Computed properties of PtCo2CuAl4 (R-3m)

PtCo2CuAl4 was modelled from RuCo2CuAl4 (R-3m; itself made from RuCoAl2 by substitution) by replacing Ru by Ni, then replacing Ni by Pt.

The geometry is from r2SCAN (VASP, 500 eV cutoff) under symmetry constraints. Single-point runs followed with the hybrid HSE06 (VASP) and RPA@r2SCAN (VASP). Values from the machine-learned potential PET-OMat-S follow a separate relaxation.

Computing times, on virtual CPUs of a shared Intel Xeon server
Method | k-points | One run
r2SCAN (VASP) | 10×10×10 | not given
r2SCAN (GPAW) | 10×10×10 | 12 min on 8 CPUs
OFR2 (VASP) | 10×10×10 | not given
LAK (VASP) | 10×10×10 | not given
HSE06 (VASP) | 8×8×8 | not given
RPA@r2SCAN (VASP) | n/a | not given
PET-OMat-S | n/a | under 1 s on 1 CPU
One run is the wall time to compute the 8-atom cell from scratch, at fixed geometry with those k-points, plus any analysis of its bands, orbitals and charges, which differs between methods. HSE06 (VASP) takes its exact exchange from every second k-point along each axis. The RPA's time for a cell covers about twenty starts of its program, on the primitive cell and several k-meshes, which count as one run.

The properties listed below are for a state with no moment on Co. The RPA's numerical error is about 5 meV per atom in a crystal with a clear gap and 15 in one without, or at times three times that, so it doesn't resolve smaller differences. Its formation energies count from magnetic elements whose own energies can be 0.1 to 0.2 eV per atom off. HSE06 tends to make a metal's bands too wide and its moments too large, so a GGA is often nearer to measurement. The density of states is a broadened average over interpolated bands, and can be 20% or more from the value at the Fermi level itself.

The crystal is trigonal (R-3m). Its primitive cell in POSCAR format:
PtCo2CuAl4
1.0
2.0608 3.5694 0
-2.0608 3.5694 0
0 -2.3796 6.7489
Al Co Cu Pt
4 2 1 1
Direct
0.3722 0.3722 0.1165
0.6278 0.6278 0.8835
0.8782 0.8782 0.6347
0.1218 0.1218 0.3653
0.248 0.248 0.7439
0.752 0.752 0.2561
0 0 0
0.5 0.5 0.5

Property | Method and value
Formation energy (eV/atom) | r2SCAN gives −0.576, RPA@r2SCAN gives −0.536, PET-OMat-S gives −0.568
Volume per atom (Å³) | r2SCAN gives 12.41, PET-OMat-S gives 12.80
Bulk modulus (GPa) | PET-OMat-S gives 156
Density of states at E_F (states/eV per atom) | r2SCAN gives 0.29, HSE06 gives 0.15

It has no band gap in r2SCAN, and the states at the Fermi level are mainly Co d. It has none in HSE06 either.

At 0 K, PET-OMat-S finds no imaginary vibration in a supercell of 32 atoms.